Relaxed structures: PtPd3Ge2Si2

The amount of Sn in PtPd3Ge2Si2 was varied, by putting it in place of one Ge atom (site 1 of 2) in cells of 32 and 16 atoms. In each cell the atoms and the lattice relaxed.

PtPd3Ge2Si2 (Pm), relaxed in r2SCAN (VASP):
{"group": "Pm", "cell": {"a": 5.674, "b": 3.57, "c": 6.152, "beta": 90.19}, "sites": [["Ge", "1b", 0.3183, 0.5, 0.0794], ["Ge", "1b", 0.8198, 0.5, 0.4198], ["Pd", "1a", 0.4986, 0, 0.3165], ["Pd", "1b", 0.4981, 0.5, 0.6972], ["Pd", "1b", 0.9982, 0.5, 0.801], ["Pt", "1a", 0.9986, 0, 0.1865], ["Si", "1a", 0.1834, 0, 0.5774], ["Si", "1a", 0.6851, 0, 0.9221]]}

PtPd3Ge2Si2 (Pm), relaxed in PBEsol (VASP):
{"group": "Pm", "cell": {"a": 5.636, "b": 3.559, "c": 6.101, "beta": 90.19}, "sites": [["Ge", "1b", 0.3202, 0.5, 0.0806], ["Ge", "1b", 0.8203, 0.5, 0.4191], ["Pd", "1a", 0.5012, 0, 0.3176], ["Pd", "1b", 0.4946, 0.5, 0.6943], ["Pd", "1b", 0.9951, 0.5, 0.804], ["Pt", "1a", 0.0009, 0, 0.1851], ["Si", "1a", 0.1833, 0, 0.5799], ["Si", "1a", 0.6844, 0, 0.9193]]}

Sn substituting for Ge (site 1 of 2) in PtPd3Ge2Si2 (Pm), 12.5% Sn, relaxed in r2SCAN (VASP):
32
Lattice="-5.7106 0 6.1784 5.7247 0 6.191 -5.7177 7.1544 -0.0063" pbc="T T T"
Pd -2.865 5.339 1.842
Pd -2.83 1.789 1.921
Si -4.663 3.56 2.616
Si -4.657 7.135 2.608
Ge -6.734 5.361 3.549
Ge -1.02 1.789 3.616
Ge -1.016 5.371 3.556
Pd -2.877 3.58 4.232
Pd -2.834 7.053 4.167
Pd -8.595 7.152 4.226
Pt -5.72 3.575 5.027
Pt -0.054 3.621 5.025
Pt -5.772 7.111 5.019
Ge -3.907 1.789 5.689
Sn 1.849 1.789 5.67
Ge -3.907 5.362 5.686
Si -7.463 3.584 6.681
Si -1.809 3.583 6.669
Si -7.526 7.148 6.663
Si -1.745 7.148 6.687
Pd -5.695 1.789 7.434
Pd -5.711 5.377 7.408
Pd 0.006 5.355 7.415
Pd -0.059 1.789 7.471
Pd -2.858 5.393 8.027
Pd -2.87 1.789 8.054
Si 1.062 0.017 8.807
Si -4.649 3.597 8.793
Ge -1.053 1.789 9.798
Pd -2.827 3.678 10.351
Pt 0.005 0.002 11.218
Ge -3.9 5.37 11.871

Sn substituting for Ge (site 1 of 2) in PtPd3Ge2Si2 (Pm), 12.5% Sn, relaxed in PBEsol (VASP):
32
Lattice="-5.6719 0 6.1259 5.6856 0 6.1382 -5.6787 7.1287 -0.0061" pbc="T T T"
Pd -2.867 5.316 1.847
Pd -2.832 1.782 1.921
Si -4.632 3.546 2.579
Si -4.625 7.11 2.571
Ge -6.683 5.343 3.521
Ge -1.005 5.35 3.527
Ge -1.01 1.782 3.588
Pd -2.8 7.031 4.126
Pd -2.841 3.57 4.19
Pd -8.52 7.123 4.184
Pt -5.667 3.564 4.992
Pt -0.043 3.609 4.991
Pt -5.722 7.084 4.985
Ge -3.866 1.782 5.634
Sn 1.846 1.782 5.614
Ge -3.867 5.346 5.633
Si -7.416 3.57 6.64
Si -1.803 3.571 6.632
Si -7.481 7.122 6.625
Si -1.737 7.123 6.646
Pd -0.012 5.334 7.332
Pd -5.691 5.359 7.326
Pd -5.675 1.782 7.351
Pd -0.079 1.782 7.382
Pd -2.872 1.782 8.008
Pd -2.86 5.377 7.979
Si 1.054 0.018 8.717
Si -4.619 3.583 8.703
Ge -1.04 1.782 9.718
Pd -2.793 3.662 10.258
Pt 0.019 0.001 11.13
Ge -3.86 5.347 11.765

Sn substituting for Ge (site 1 of 2) in PtPd3Ge2Si2 (Pm), 25% Sn, relaxed in r2SCAN (VASP):
16
Lattice="-5.733 3.6028 -0.0069 5.733 3.6028 0.0069 -0.0077 -3.6028 -6.2067" pbc="T T T"
Si -1.785 0.011 -5.696
Si 3.948 -0.011 -5.689
Pd 0.015 -1.801 -4.944
Pd -0.073 1.801 -4.924
Pd -2.9 1.801 -4.341
Pd 2.904 1.801 -4.315
Si 1.056 0.031 -3.58
Si 1.056 3.572 -3.58
Ge -1.106 1.801 -2.61
Ge 4.759 1.801 -2.592
Pd 2.872 3.489 -2.009
Pd -2.861 3.717 -2.016
Pt -0.057 0.059 -1.163
Pt -0.057 3.544 -1.163
Ge 1.798 1.801 -0.485
Sn 1.836 5.404 -0.534

Sn substituting for Ge (site 1 of 2) in PtPd3Ge2Si2 (Pm), 25% Sn, relaxed in PBEsol (VASP):
16
Lattice="-5.6979 3.589 -0.0074 5.6979 3.589 0.0074 -0.0082 -3.589 -6.15" pbc="T T T"
Si -1.781 0.011 -5.626
Si 3.917 -0.011 -5.619
Pd -0.005 -1.795 -4.917
Pd -0.092 1.795 -4.906
Pd -2.908 1.795 -4.276
Pd 2.865 1.795 -4.261
Si 1.049 0.035 -3.563
Si 1.049 3.554 -3.563
Ge -1.097 1.795 -2.585
Ge 4.738 1.795 -2.564
Pd 2.871 3.474 -1.995
Pd -2.826 3.704 -2.003
Pt -0.044 0.064 -1.143
Pt -0.044 3.525 -1.143
Ge 1.803 1.795 -0.48
Sn 1.835 5.384 -0.542
